Relaxed structures: Sr2RuAlO6

One point defect at a time was put into Sr2RuAlO6: Al vacancy; Sr vacancy. The perfect cell has 40 atoms. Its lattice was held, and the atoms relaxed.

A neutral Al vacancy in Sr2RuAlO6 (Fm-3m), 40-atom cell, spin-polarized, not the ground state, relaxed in PBEsol (VASP) (doubtful):
{"group": "Pm-3m", "cell": {"a": 7.673}, "sites": [["Al", "3c", 0, 0.5, 0.5], ["O", "6e", 0, 0, 0.2607], ["O", "6f", 0.2487, 0.5, 0.5], ["O", "12h", 0, 0.2543, 0.5], ["Ru", "1b", 0.5, 0.5, 0.5], ["Ru", "3d", 0, 0, 0.5], ["Sr", "8g", 0.2438, 0.2438, 0.2438]]}

A neutral Sr vacancy in Sr2RuAlO6 (Fm-3m), 40-atom cell, spin-polarized, not the ground state, relaxed in r2SCAN (VASP):
{"group": "P-43m", "cell": {"a": 7.707}, "sites": [["Al", "4e", 0.2531, 0.2531, 0.7469], ["O", "12i", 0.0023, 0.2502, 0.7498], ["O", "12i", 0.2449, 0.2449, 0.5014], ["Ru", "4e", 0.2531, 0.2531, 0.2531], ["Sr", "1a", 0, 0, 0], ["Sr", "3c", 0, 0.5, 0.5], ["Sr", "3d", 0, 0, 0.5]]}

A neutral Sr vacancy in Sr2RuAlO6 (Fm-3m), 40-atom cell, spin-polarized, not the ground state, relaxed in PBEsol (VASP):
{"group": "P-43m", "cell": {"a": 7.673}, "sites": [["Al", "4e", 0.253, 0.253, 0.747], ["O", "12i", 0.0023, 0.25, 0.75], ["O", "12i", 0.2449, 0.2449, 0.5013], ["Ru", "4e", 0.2526, 0.2526, 0.2526], ["Sr", "1a", 0, 0, 0], ["Sr", "3c", 0, 0.5, 0.5], ["Sr", "3d", 0, 0, 0.5]]}
